Relaxed structures: Ge3Si3N8

One point defect at a time was put into Ge3Si3N8: N vacancy (next to 3 Si); Si vacancy. The perfect cell has 28 atoms. Its lattice was held, and the atoms relaxed.

A neutral Si vacancy in Ge3Si3N8 (R3), 28-atom cell, spin-polarized, relaxed in PBEsol (GPAW):
27
Lattice="4.7045 -2.7162 3.8519 -4.7045 -2.7162 3.8519 0 -5.4323 -3.8519" pbc="T T T"
N -0.017 -5.393 -3.42
N -0.085 -5.659 -0.771
Si 1.123 -6.838 -0.518
Si -1.768 -5.764 -0.476
Ge -1.198 -1.361 0.573
N 2.297 -6.448 0.735
N -2.194 -6.863 0.83
N -0.109 -2.797 0.853
Si 0.586 -9.162 1.448
N -4.54 -5.392 1.819
N 2.252 -9.112 1.891
N 2.071 -1.629 1.851
N 0.002 -5.443 2.136
Ge -1.249 -6.768 2.425
Ge 1.79 -5.789 2.381
Ge -0.556 -3.708 2.372
N -0.301 -8.333 2.653
N 2.713 -4.222 2.742
N -2.379 -3.856 2.751
N 2.152 -6.938 3.818
N 0.377 -2.933 3.784
N -2.29 -6.558 3.898
Ge -0.575 -9.067 4.324
Ge -2.939 -3.1 4.351
N 0.051 -5.386 5.21
Si 1.165 -6.763 5.29
Si -1.677 -5.792 5.308
